MnFe2Co (P-6m2)

The starting structure is that of MnFe3 (P-6m2), with 1/3 of the Fe replaced by Co in one ordered arrangement.

Method
PBE: plane-wave DFT (GPAW), gave the structure
PET-OMat-S: machine-learned potential, relaxed for itself
r2SCAN: meta-GGA DFT (Quantum ESPRESSO), at the PBE geometry

Computing times, on virtual CPUs of a shared server
Method | k-points | One run
PBE (GPAW) | 16×16×4 | 4.1 min on 4 CPUs
r2SCAN (Quantum ESPRESSO) | 16×16×4 | not given
PET-OMat-S | n/a | under 1 s on 1 CPU
One run is the wall time to compute the 4-atom cell from scratch, at fixed geometry with those k-points, plus any analysis of its bands, orbitals and charges, which differs between methods.

The density of states is a broadened average over interpolated bands, and can be 20% or more from the value at the Fermi level itself. The formation energy's elemental references include antiferromagnetic fcc Mn. Bulk MnFe2Co was computed with parallel spins. At its relaxed geometry under PBE, the lower of two antiparallel starts ends within 15 meV per magnetic atom, so the true order is left open. The k-mesh alone can make changes of about 3% in the density of states, so its trend here is hardly resolved.

Structure
Hexagonal, P-6m2 (No. 187), with a = 2.485 Å, c = 7.992 Å
Mn 1e (2/3, 1/3, 0)
Fe 2h (1/3, 2/3, 0.246)
Co 1f (2/3, 1/3, 1/2)

Properties
Formation energy (eV/atom): PET-OMat-S gives 0.044
Spin moment per atom (μB): r2SCAN gives 2.66
Volume per atom (Å³): PET-OMat-S gives 10.25
Bulk modulus (GPa): PET-OMat-S gives 198
Density of states within 0.4 eV of E_F (states/eV per atom): r2SCAN gives 0.94

The force field MEAM disagrees on the volume per atom, giving 11.72 Å³. All-electron PBE in the program FLEUR has no result, as it didn't converge within the allowed steps. All-electron revPBE in the program Elk has no result, as it failed a test of convergence.

Stability
At 0 K, PET-OMat-S finds no imaginary vibration in a supercell of 64 atoms. In PBE it is unstable against its elements.